Relaxed structures: ScCd3

One point defect at a time was put into ScCd3: Sc vacancy; Cd-on-Sc antisite. The perfect cell has 24 atoms. Its lattice was held, and the atoms relaxed.

A neutral Sc vacancy in ScCd3 (P63/mmc), 24-atom cell, relaxed in r2SCAN (VASP):
{"group": "R32", "cell": {"a": 10.988, "c": 14.553}, "sites": [["Cd", "9d", 0, 0.8248, 0], ["Cd", "9e", 0, 0.5016, 0.5], ["Cd", "18f", 0.0029, 0.8415, 0.3368], ["Cd", "18f", 0.0054, 0.5026, 0.1654], ["Sc", "6c", 0, 0, 0.1623], ["Sc", "9d", 0, 0.3303, 0]]}

A neutral Sc vacancy in ScCd3 (P63/mmc), 24-atom cell, relaxed in PBEsol (Quantum ESPRESSO):
{"group": "R32", "cell": {"a": 10.868, "c": 14.402}, "sites": [["Cd", "9d", 0, 0.825, 0], ["Cd", "9e", 0, 0.5014, 0.5], ["Cd", "18f", 0.0027, 0.8413, 0.3366], ["Cd", "18f", 0.0052, 0.5024, 0.1654], ["Sc", "6c", 0, 0, 0.1623], ["Sc", "9d", 0, 0.3305, 0]]}

A neutral Cd-on-Sc antisite in ScCd3 (P63/mmc), 24-atom cell, relaxed in r2SCAN (VASP):
{"group": "R32", "cell": {"a": 10.988, "c": 14.553}, "sites": [["Cd", "3b", 0, 0, 0.5], ["Cd", "9d", 0, 0.8251, 0], ["Cd", "9e", 0, 0.4995, 0.5], ["Cd", "18f", 0.0009, 0.5002, 0.1662], ["Cd", "18f", 0.0028, 0.8371, 0.3311], ["Sc", "6c", 0, 0, 0.1606], ["Sc", "9d", 0, 0.3298, 0]]}

A neutral Cd-on-Sc antisite in ScCd3 (P63/mmc), 24-atom cell, relaxed in PBEsol (Quantum ESPRESSO):
{"group": "R32", "cell": {"a": 10.868, "c": 14.402}, "sites": [["Cd", "3b", 0, 0, 0.5], ["Cd", "9d", 0, 0.8254, 0], ["Cd", "9e", 0, 0.4992, 0.5], ["Cd", "18f", 0.0008, 0.5001, 0.1662], ["Cd", "18f", 0.0025, 0.8368, 0.3311], ["Sc", "6c", 0, 0, 0.1607], ["Sc", "9d", 0, 0.3301, 0]]}
